Relaxed structures: Sr2CaAu

In Sr2CaAu, one Ca atom in 6 was replaced by Na or Y. All runs used one cell of 24 atoms, in which the atoms and the lattice relaxed.

Sr2CaAu (Cmcm), relaxed in r2SCAN (VASP):
{"group": "Cmcm", "cell": {"a": 4.228, "b": 13.931, "c": 10.504}, "sites": [["Au", "4c", 0, 0.2417, 0.75], ["Ca", "4c", 0, 0.4114, 0.25], ["Sr", "8f", 0, 0.1417, 0.0683]]}

Sr2CaAu (Cmcm), relaxed in PBEsol (VASP):
{"group": "Cmcm", "cell": {"a": 4.194, "b": 13.647, "c": 10.222}, "sites": [["Au", "4c", 0, 0.2404, 0.75], ["Ca", "4c", 0, 0.4146, 0.25], ["Sr", "8f", 0, 0.1422, 0.0662]]}

Sr2CaAu (Cmcm), relaxed in OFR2 (VASP):
{"group": "Cmcm", "cell": {"a": 4.179, "b": 13.747, "c": 10.347}, "sites": [["Au", "4c", 0, 0.2418, 0.75], ["Ca", "4c", 0, 0.4127, 0.25], ["Sr", "8f", 0, 0.1413, 0.0673]]}

Sr2CaAu (Cmcm), relaxed in vdW-DF-cx (SIESTA):
{"group": "Cmcm", "cell": {"a": 4.172, "b": 13.507, "c": 10.163}, "sites": [["Au", "4c", 0, 0.2395, 0.75], ["Ca", "4c", 0, 0.4221, 0.25], ["Sr", "8f", 0, 0.1418, 0.0648]]}

Na substituting for Ca in Sr2CaAu (Cmcm), 1 in 6, relaxed in r2SCAN (VASP):
{"group": "Amm2", "cell": {"a": 10.39, "b": 12.717, "c": 13.944}, "sites": [["Au", "2a", 0, 0, 0.0926], ["Au", "2b", 0.5, 0, 0.5745], ["Au", "4d", 0, 0.1677, 0.5917], ["Au", "4e", 0.5, 0.1686, 0.0765], ["Ca", "2a", 0, 0, 0.7436], ["Ca", "4d", 0, 0.1668, 0.2454], ["Ca", "4e", 0.5, 0.1657, 0.422], ["Na", "2b", 0.5, 0, 0.9178], ["Sr", "4c", 0.1823, 0, 0.4753], ["Sr", "4c", 0.3185, 0, 0.192], ["Sr", "8f", 0.1845, 0.1654, 0.9755], ["Sr", "8f", 0.3181, 0.1669, 0.6909]]}

Na substituting for Ca in Sr2CaAu (Cmcm), 1 in 6, relaxed in PBEsol (VASP):
{"group": "Amm2", "cell": {"a": 10.116, "b": 12.62, "c": 13.652}, "sites": [["Au", "2a", 0, 0, 0.0946], ["Au", "2b", 0.5, 0, 0.5735], ["Au", "4d", 0, 0.1681, 0.5922], ["Au", "4e", 0.5, 0.1688, 0.0762], ["Ca", "2a", 0, 0, 0.7459], ["Ca", "4d", 0, 0.1671, 0.2489], ["Ca", "4e", 0.5, 0.1658, 0.4192], ["Na", "2b", 0.5, 0, 0.9125], ["Sr", "4c", 0.1841, 0, 0.4755], ["Sr", "4c", 0.3163, 0, 0.192], ["Sr", "8f", 0.1865, 0.165, 0.976], ["Sr", "8f", 0.3159, 0.167, 0.6904]]}

Na substituting for Ca in Sr2CaAu (Cmcm), 1 in 6, relaxed in OFR2 (VASP):
{"group": "Amm2", "cell": {"a": 10.236, "b": 12.57, "c": 13.76}, "sites": [["Au", "2a", 0, 0, 0.0926], ["Au", "2b", 0.5, 0, 0.5748], ["Au", "4d", 0, 0.1679, 0.5915], ["Au", "4e", 0.5, 0.1685, 0.0766], ["Ca", "2a", 0, 0, 0.7447], ["Ca", "4d", 0, 0.1668, 0.2468], ["Ca", "4e", 0.5, 0.1656, 0.4208], ["Na", "2b", 0.5, 0, 0.9165], ["Sr", "4c", 0.1831, 0, 0.4749], ["Sr", "4c", 0.3174, 0, 0.1925], ["Sr", "8f", 0.1855, 0.1653, 0.9751], ["Sr", "8f", 0.3171, 0.167, 0.6912]]}

Na substituting for Ca in Sr2CaAu (Cmcm), 1 in 6, relaxed in vdW-DF-cx (SIESTA):
{"group": "Amm2", "cell": {"a": 10.088, "b": 12.547, "c": 13.513}, "sites": [["Au", "2a", 0, 0, 0.0949], ["Au", "2b", 0.5, 0, 0.5721], ["Au", "4d", 0, 0.1681, 0.5928], ["Au", "4e", 0.5, 0.1682, 0.0745], ["Ca", "2a", 0, 0, 0.7532], ["Ca", "4d", 0, 0.167, 0.256], ["Ca", "4e", 0.5, 0.1657, 0.4119], ["Na", "2b", 0.5, 0, 0.9074], ["Sr", "4c", 0.1853, 0, 0.4751], ["Sr", "4c", 0.3148, 0, 0.1926], ["Sr", "8f", 0.1875, 0.1653, 0.9754], ["Sr", "8f", 0.3149, 0.1665, 0.6913]]}

Y substituting for Ca in Sr2CaAu (Cmcm), 1 in 6, relaxed in r2SCAN (VASP):
{"group": "Amm2", "cell": {"a": 10.516, "b": 12.597, "c": 13.912}, "sites": [["Au", "2a", 0, 0, 0.0919], ["Au", "2b", 0.5, 0, 0.572], ["Au", "4d", 0, 0.1668, 0.591], ["Au", "4e", 0.5, 0.1644, 0.0722], ["Ca", "2a", 0, 0, 0.7445], ["Ca", "4d", 0, 0.1672, 0.2453], ["Ca", "4e", 0.5, 0.1691, 0.4202], ["Sr", "4c", 0.1824, 0, 0.475], ["Sr", "4c", 0.3185, 0, 0.1912], ["Sr", "8f", 0.1828, 0.1654, 0.9744], ["Sr", "8f", 0.3199, 0.1649, 0.6936], ["Y", "2b", 0.5, 0, 0.9297]]}

Y substituting for Ca in Sr2CaAu (Cmcm), 1 in 6, relaxed in PBEsol (VASP):
{"group": "Amm2", "cell": {"a": 10.231, "b": 12.497, "c": 13.626}, "sites": [["Au", "2a", 0, 0, 0.0928], ["Au", "2b", 0.5, 0, 0.5708], ["Au", "4d", 0, 0.1667, 0.5925], ["Au", "4e", 0.5, 0.1648, 0.0714], ["Ca", "2a", 0, 0, 0.748], ["Ca", "4d", 0, 0.1671, 0.2485], ["Ca", "4e", 0.5, 0.169, 0.4166], ["Sr", "4c", 0.1845, 0, 0.4755], ["Sr", "4c", 0.3164, 0, 0.1907], ["Sr", "8f", 0.1849, 0.1654, 0.9746], ["Sr", "8f", 0.3179, 0.1646, 0.6933], ["Y", "2b", 0.5, 0, 0.9268]]}

Y substituting for Ca in Sr2CaAu (Cmcm), 1 in 6, relaxed in OFR2 (VASP):
{"group": "Amm2", "cell": {"a": 10.351, "b": 12.466, "c": 13.725}, "sites": [["Au", "2a", 0, 0, 0.092], ["Au", "2b", 0.5, 0, 0.572], ["Au", "4d", 0, 0.167, 0.5913], ["Au", "4e", 0.5, 0.1643, 0.0722], ["Ca", "2a", 0, 0, 0.7459], ["Ca", "4d", 0, 0.167, 0.2468], ["Ca", "4e", 0.5, 0.1691, 0.4187], ["Sr", "4c", 0.1835, 0, 0.4748], ["Sr", "4c", 0.3174, 0, 0.1916], ["Sr", "8f", 0.1838, 0.1654, 0.9741], ["Sr", "8f", 0.3188, 0.165, 0.6938], ["Y", "2b", 0.5, 0, 0.9279]]}

Y substituting for Ca in Sr2CaAu (Cmcm), 1 in 6, relaxed in vdW-DF-cx (SIESTA):
{"group": "Amm2", "cell": {"a": 10.13, "b": 12.475, "c": 13.455}, "sites": [["Au", "2a", 0, 0, 0.0942], ["Au", "2b", 0.5, 0, 0.5698], ["Au", "4d", 0, 0.1673, 0.594], ["Au", "4e", 0.5, 0.1643, 0.069], ["Ca", "2a", 0, 0, 0.7557], ["Ca", "4d", 0, 0.1666, 0.2564], ["Ca", "4e", 0.5, 0.1682, 0.4094], ["Sr", "4c", 0.186, 0, 0.4756], ["Sr", "4c", 0.3152, 0, 0.191], ["Sr", "8f", 0.187, 0.1649, 0.974], ["Sr", "8f", 0.3168, 0.1649, 0.6939], ["Y", "2b", 0.5, 0, 0.9176]]}
